Computed properties of Co6HfZrTiSi6 (Fmm2)

Co6HfZrTiSi6 was built from Co6HfZr2Si6 (Fmmm; itself made from Co2ZrSi2 by substitution) by replacing 50% of the Zr by Ti in an ordered pattern.

Method
We optimised the atoms and lattice with plane-wave r2SCAN in our DFT code, keeping the symmetry. We then ran the hybrid HSE06 (our DFT code) on the result. For comparison we relaxed it with PBEsol (our DFT code).

Computing times, on virtual CPUs of a shared AMD EPYC server
Method | k-points | One run
r2SCAN (our DFT code) | 7×7×7 | 6 min on 1 CPU
r2SCAN (GPAW) | 7×7×7 | not given
PBEsol (our DFT code) | 7×7×7 | 3.4 min on 1 CPU
r2SCAN-L (VASP) | 7×7×7 | not given
r2SCAN+rVV10 (our DFT code) | 7×7×7 | 2.4 min on 2 CPUs
HSE06 (our DFT code) | 7×7×7 | 3.6 min on 16 CPUs
One run is the wall time to compute the 15-atom cell from scratch, at fixed geometry with those k-points, plus any analysis of its bands, orbitals and charges, which differs between methods.

The properties listed below are for a state with no moment on Co. HSE06 tends to make a metal's bands too wide and its moments too large, so a GGA is often nearer to measurement. The density of states is a broadened average over interpolated bands, and can be 20% or more from the value at the Fermi level itself.

Structure
The crystal is orthorhombic (Fmm2). Its primitive cell in fractional coordinates:
a, b, c = 5.211, 5.447, 8.234 Å; α, β, γ = 81.29°, 108.45°, 118.57°
Si 0.6233 0.2432 0.0035
Si 0.3801 0.7568 0.0035
Si 0.287 0.2413 0.3328
Si 0.0458 0.7587 0.3328
Si 0.9541 0.2445 0.6638
Si 0.7096 0.7555 0.6638
Co 0.5841 0.5 0.1681
Co 0.0841 0.5 0.1681
Co 0.2489 0.5 0.4979
Co 0.7489 0.5 0.4979
Co 0.917 0.5 0.834
Co 0.417 0.5 0.834
Ti 0.6666 0 0.3333
Zr 0.3342 0 0.6684
Hf 0.9991 0 0.9982

Properties
Formation energy (eV/atom): r2SCAN gives −0.670, PBEsol gives −0.803
Volume per atom (Å³): r2SCAN gives 12.98, PBEsol gives 12.87
Density of states within 0.4 eV of E_F (states/eV per atom): r2SCAN gives 0.50, HSE06 gives 0.31, PBEsol gives 0.58

It has no band gap in r2SCAN. It has none in HSE06 either.

Stability
At 0 K, the machine-learned potential SevenNet-0 finds no imaginary vibration in a supercell of 60 atoms.